Relaxed structures: K4ThSe4

In K4ThSe4, a fraction x of the K atoms was replaced by Rb. Every composition used one cell of 18 atoms with 8 of these sites, and the atoms and the lattice relaxed.

K4ThSe4 (P-1), relaxed in HSE06:
{"group": "P-1", "cell": {"a": 4.516, "b": 8.149, "c": 9.99, "alpha": 97.44, "beta": 103.04, "gamma": 106.09}, "sites": [["K", "2i", 0.2308, 0.8622, 0.5986], ["K", "2i", 0.3761, 0.5815, 0.1709], ["Se", "2i", 0.0688, 0.8771, 0.2611], ["Se", "2i", 0.3261, 0.7562, 0.896], ["Th", "1a", 0, 0, 0]]}

K4ThSe4 (P-1), relaxed in PBEsol:
{"group": "P-1", "cell": {"a": 4.474, "b": 8.03, "c": 9.892, "alpha": 74.89, "beta": 76.96, "gamma": 73.83}, "sites": [["K", "2i", 0.205, 0.4195, 0.1709], ["K", "2i", 0.3696, 0.8592, 0.4023], ["Se", "2i", 0.192, 0.8772, 0.7382], ["Se", "2i", 0.4294, 0.2454, 0.8958], ["Th", "1a", 0, 0, 0]]}

K4ThSe4 (P-1), relaxed in r2SCAN:
{"group": "P-1", "cell": {"a": 4.521, "b": 8.123, "c": 9.989, "alpha": 97.79, "beta": 103.05, "gamma": 106.16}, "sites": [["K", "2i", 0.2284, 0.859, 0.597], ["K", "2i", 0.3757, 0.581, 0.1708], ["Se", "2i", 0.0697, 0.8781, 0.2618], ["Se", "2i", 0.3244, 0.7536, 0.8951], ["Th", "1a", 0, 0, 0]]}

K5Rb3Th2Se8 (P1), relaxed in PBEsol:
18
Lattice="-7.7864 2.2459 -0.0651 0.0011 8.9872 0.0031 -2.0621 -2.2503 -9.5895" pbc="T T T"
Se -3.743 -0.025 -8.6
Se -3.752 4.513 -8.608
K -6.272 6.73 -8.023
Rb -6.205 2.248 -7.925
Se -8.446 4.525 -7.172
Se -8.422 8.945 -7.183
K -2.315 -0.017 -5.764
K -2.366 4.502 -5.746
Rb -7.411 4.513 -3.974
Rb -7.405 8.968 -3.978
Se -1.485 -0.001 -2.503
Se -1.51 4.496 -2.477
K -3.595 2.239 -1.612
K -3.598 6.748 -1.619
Se -6.11 4.503 -1.002
Se -6.102 8.976 -1.011
Th -0.025 4.496 -0.002
Th -0.015 8.985 -0.009

K5Rb3Th2Se8 (P1), relaxed in r2SCAN:
18
Lattice="-7.8834 2.2709 -0.0766 0.0004 9.0848 0.0028 -2.1008 -2.2742 -9.6841" pbc="T T T"
Se -3.808 -0.029 -8.678
Se -3.818 4.566 -8.687
K -6.37 6.804 -8.114
Rb -6.294 2.274 -8.012
Se -8.576 4.574 -7.256
Se -8.547 9.043 -7.267
K -2.353 -0.019 -5.813
K -2.408 4.551 -5.796
Rb -7.501 4.565 -4.036
Rb -7.494 9.064 -4.04
Se -1.5 -0.001 -2.526
Se -1.528 4.545 -2.496
K -3.637 2.263 -1.625
K -3.64 6.823 -1.634
Se -6.182 4.554 -1.031
Se -6.172 9.073 -1.038
Th -0.025 4.545 -0.003
Th -0.017 9.083 -0.009

Rb5K3Th2Se8 (P1), relaxed in PBEsol:
18
Lattice="-7.9251 2.2578 -0.0037 0.0014 9.0358 0.003 -2.0225 -2.2624 -9.6037" pbc="T T T"
Se -3.708 0.005 -8.622
Se -3.7 4.506 -8.626
Rb -6.251 2.248 -7.912
Rb -6.251 6.779 -7.92
Se -8.522 4.511 -7.138
Se -8.544 9.033 -7.117
K -2.299 0.012 -5.778
K -2.291 4.499 -5.78
Rb -7.531 4.506 -3.913
Rb -7.578 9.047 -3.896
Se -1.505 0.034 -2.487
Se -1.484 4.486 -2.495
Rb -3.72 6.773 -1.672
K -3.635 2.264 -1.593
Se -6.25 4.498 -0.934
Se -6.257 9.052 -0.94
Th -0.018 4.515 -0.007
Th -0.024 9.037 0

Rb5K3Th2Se8 (P1), relaxed in r2SCAN:
18
Lattice="-8.0333 2.283 -0.0174 0.0018 9.1383 0.0028 -2.0668 -2.2879 -9.6973" pbc="T T T"
Se -3.778 0.006 -8.697
Se -3.768 4.556 -8.699
Rb -6.354 2.273 -8.003
Rb -6.354 6.855 -8.012
Se -8.664 4.562 -7.224
Se -8.686 9.135 -7.201
K -2.339 0.012 -5.827
K -2.329 4.55 -5.828
Rb -7.635 4.555 -3.977
Rb -7.681 9.15 -3.96
Se -1.525 0.034 -2.508
Se -1.501 4.537 -2.516
Rb -3.773 6.849 -1.687
K -3.679 2.291 -1.606
Se -6.333 4.545 -0.966
Se -6.341 9.157 -0.972
Th -0.02 4.567 -0.007
Th -0.023 9.14 0

Rb3KThSe4 (P1), relaxed in PBEsol:
18
Lattice="-7.9304 2.2594 -0.0424 0.0009 9.0405 0.0011 -2.0703 -2.2615 -9.6669" pbc="T T T"
Th -2.091 6.782 -9.636
Se -3.784 0.024 -8.71
Se -3.756 4.495 -8.645
K -6.383 2.255 -8.092
Rb -6.299 6.78 -8.015
Se -8.533 4.477 -7.247
Se -8.539 9.079 -7.213
K -2.247 4.507 -5.844
Rb -2.472 0.013 -5.723
Rb -7.541 4.488 -3.976
Rb -7.543 9.071 -3.964
Se -1.431 4.522 -2.533
Se -1.455 -0.002 -2.449
Rb -3.711 2.274 -1.694
Rb -3.705 6.765 -1.653
Se -6.275 4.51 -0.973
Se -6.28 9.049 -0.964
Th -0.023 4.518 -0.001

Rb3KThSe4 (P1), relaxed in r2SCAN:
18
Lattice="-8.0357 2.2847 -0.0497 0.0012 9.1432 0.0005 -2.1061 -2.2866 -9.7654" pbc="T T T"
Th -2.128 6.86 -9.735
Se -3.848 0.03 -8.792
Se -3.816 4.542 -8.719
K -6.481 2.28 -8.185
Rb -6.387 6.859 -8.11
Se -8.656 4.53 -7.334
Se -8.668 9.181 -7.298
K -2.272 4.556 -5.897
Rb -2.512 0.016 -5.77
Rb -7.634 4.534 -4.034
Rb -7.642 9.178 -4.022
Se -1.445 4.572 -2.56
Se -1.473 -0.002 -2.465
Rb -3.768 2.301 -1.715
Rb -3.754 6.84 -1.662
Se -6.356 4.56 -0.993
Se -6.364 9.153 -0.989
Th -0.025 4.569 -0.001

Rb4ThSe4 (P-1), relaxed in HSE06:
{"group": "P-1", "cell": {"a": 4.58, "b": 8.442, "c": 10.333, "alpha": 97.78, "beta": 102.77, "gamma": 105.74}, "sites": [["Rb", "2i", 0.2246, 0.8525, 0.5958], ["Rb", "2i", 0.3749, 0.58, 0.1701], ["Se", "2i", 0.0691, 0.885, 0.2538], ["Se", "2i", 0.3339, 0.7664, 0.9014], ["Th", "1a", 0, 0, 0]]}

Rb4ThSe4 (P-1), relaxed in PBEsol:
{"group": "P-1", "cell": {"a": 4.533, "b": 8.312, "c": 10.22, "alpha": 75.01, "beta": 77.22, "gamma": 74.18}, "sites": [["Rb", "2i", 0.2043, 0.4216, 0.1702], ["Rb", "2i", 0.3727, 0.8504, 0.405], ["Se", "2i", 0.1849, 0.8845, 0.7452], ["Se", "2i", 0.4318, 0.2348, 0.9015], ["Th", "1a", 0, 0, 0]]}

Rb4ThSe4 (P-1), relaxed in r2SCAN:
{"group": "P-1", "cell": {"a": 4.587, "b": 8.434, "c": 10.329, "alpha": 74.56, "beta": 77.21, "gamma": 74.22}, "sites": [["Rb", "2i", 0.2053, 0.4213, 0.1685], ["Rb", "2i", 0.3723, 0.8494, 0.4071], ["Se", "2i", 0.1838, 0.8855, 0.7463], ["Se", "2i", 0.4323, 0.2356, 0.8995], ["Th", "1a", 0, 0, 0]]}
